Relaxed structures: TiSn2S6

Sheets with different numbers of (0001) layers were taken from layered TiSn2S6, stacked as in the bulk. Each sheet stands free in vacuum, and its atoms and in-plane lattice relaxed.

TiSn2S6 (R-3), relaxed in rev-vdW-DF2 (Quantum ESPRESSO):
{"group": "R-3", "cell": {"a": 6.282, "c": 17.35}, "sites": [["S", "18f", 0, 0.6805, 0.0834], ["Sn", "6c", 0, 0, 0.3333], ["Ti", "3a", 0, 0, 0]]}

TiSn2S6 (R-3), relaxed in LDA (VASP) (doubtful: it relaxed to a cell whose proportions differ from the given one's by over 8%):
{"group": "R-3", "cell": {"a": 6.216, "c": 16.537}, "sites": [["S", "18f", 0.0004, 0.6823, 0.9137], ["Sn", "6c", 0, 0, 0.3335], ["Ti", "3a", 0, 0, 0]]}

A sheet of TiSn2S6 (R-3), 1 layer, relaxed in HSE06+D3 (VASP):
9
Lattice="6.2173 0 0 -3.1087 5.3844 0 0 0 15.8927" pbc="T T F"
S 2 0 6.517
S -1 1.732 6.517
S 2.109 3.652 6.517
Ti 0 0 7.946
Sn 3.109 1.795 7.946
Sn 0 3.59 7.946
S 4.217 0 9.376
S 1 1.732 9.376
S -2.109 3.652 9.376

A sheet of TiSn2S6 (R-3), 1 layer, relaxed in rev-vdW-DF2 (Quantum ESPRESSO):
9
Lattice="6.2617 0 0 -3.1308 5.4228 0 0 0 15.8927" pbc="T T F"
S 2.004 0 6.496
S -1.002 1.736 6.496
S 2.129 3.687 6.496
Ti 0 0 7.946
Sn 3.131 1.808 7.946
Sn 0 3.615 7.946
S 4.258 0 9.397
S 1.002 1.736 9.397
S -2.129 3.687 9.397

A sheet of TiSn2S6 (R-3), 1 layer, relaxed in r2SCAN+D3(BJ) (VASP):
9
Lattice="6.2381 0 0 -3.1191 5.4024 0 0 0 15.8927" pbc="T T F"
S 2.01 0 6.51
S -1.005 1.741 6.51
S 2.114 3.662 6.51
Ti 0 0 7.946
Sn 3.119 1.801 7.946
Sn 0 3.602 7.946
S 4.228 0 9.383
S 1.005 1.741 9.383
S -2.114 3.662 9.383

A sheet of TiSn2S6 (R-3), 1 layer, relaxed in LDA (VASP):
9
Lattice="6.1706 0 0 -3.0853 5.3439 0 0 0 15.8927" pbc="T T F"
S 1.97 0 6.508
S -0.985 1.706 6.508
S 2.1 3.638 6.508
Ti 0 0 7.946
Sn 3.085 1.781 7.946
Sn 0 3.563 7.946
S 4.201 0 9.385
S 0.985 1.706 9.385
S -2.1 3.638 9.385

A sheet of TiSn2S6 (R-3), 2 layers, relaxed in HSE06+D3 (VASP) (doubtful: the cells may differ in a second way, such as a distortion that only some of them made, so their differences needn't come from the stated change):
18
Lattice="6.2159 0 0 -3.1079 5.3831 0 0 0 21.6489" pbc="T T F"
S 1.958 0 6.368
S -0.979 1.696 6.368
S 2.129 3.687 6.368
Sn 3.108 1.794 7.71
Sn 0 3.589 7.71
Ti 0 0 7.976
S 4.179 0 9.221
S 1.018 1.764 9.221
S -2.089 3.619 9.221
S 2.089 0.03 12.427
S 5.145 1.794 12.427
S 2.089 3.559 12.427
Ti 3.108 1.794 13.673
Sn 0 0 13.939
Sn 0 3.589 13.939
S 4.087 0.099 15.281
S 1.15 1.794 15.281
S 4.087 3.49 15.281

A sheet of TiSn2S6 (R-3), 2 layers, relaxed in rev-vdW-DF2 (Quantum ESPRESSO) (doubtful: the cells may differ in a second way, such as a distortion that only some of them made, so their differences needn't come from the stated change):
18
Lattice="6.27 0 0 -3.135 5.4299 0 0 0 21.6489" pbc="T T F"
S -0.971 1.682 6.449
S 2.163 3.748 6.449
S -1.193 5.429 6.449
Sn 3.135 1.81 7.767
Sn 0 3.62 7.77
Ti 0 0 8.174
S 4.208 0.001 9.347
S 1.032 1.785 9.347
S 4.165 3.644 9.347
S 2.103 0.024 12.302
S 5.197 1.809 12.302
S 2.105 3.596 12.302
Ti 3.135 1.81 13.475
Sn 0 0 13.882
Sn 0 3.62 13.879
S 4.106 0.128 15.199
S 1.193 1.811 15.199
S 4.107 3.492 15.199

A sheet of TiSn2S6 (R-3), 2 layers, relaxed in r2SCAN+D3(BJ) (VASP) (doubtful: the cells may differ in a second way, such as a distortion that only some of them made, so their differences needn't come from the stated change):
18
Lattice="6.2382 0 0 -3.1191 5.4025 0 0 0 21.6489" pbc="T T F"
S 1.963 0 6.447
S -0.981 1.7 6.447
S 2.137 3.703 6.447
Sn 3.119 1.801 7.781
Sn 0 3.602 7.783
Ti 0 0 8.095
S 4.187 0.001 9.315
S 1.026 1.776 9.315
S 4.144 3.626 9.315
S 2.093 0.024 12.334
S 5.171 1.8 12.334
S 2.094 3.578 12.334
Ti 3.119 1.801 13.554
Sn 0 0 13.868
Sn 0 3.602 13.866
S 4.1 0.101 15.202
S 1.157 1.801 15.202
S 4.101 3.5 15.202

A sheet of TiSn2S6 (R-3), 2 layers, relaxed in LDA (VASP) (doubtful: the cells may differ in a second way, such as a distortion that only some of them made, so their differences needn't come from the stated change):
18
Lattice="6.1734 0 0 -3.0867 5.3463 0 0 0 21.6489" pbc="T T F"
S -0.939 1.63 6.561
S 2.145 3.718 6.561
S -1.206 5.345 6.561
Sn 3.087 1.782 7.852
Sn 0 3.564 7.857
Ti 0 0 8.297
S 4.133 0.002 9.434
S 1.022 1.767 9.434
S 4.106 3.578 9.434
S 2.065 0.016 12.215
S 5.128 1.78 12.215
S 2.068 3.55 12.215
Ti 3.087 1.782 13.352
Sn 0 0 13.797
Sn 0 3.564 13.792
S 4.026 0.152 15.088
S 1.206 1.783 15.088
S 4.028 3.411 15.088
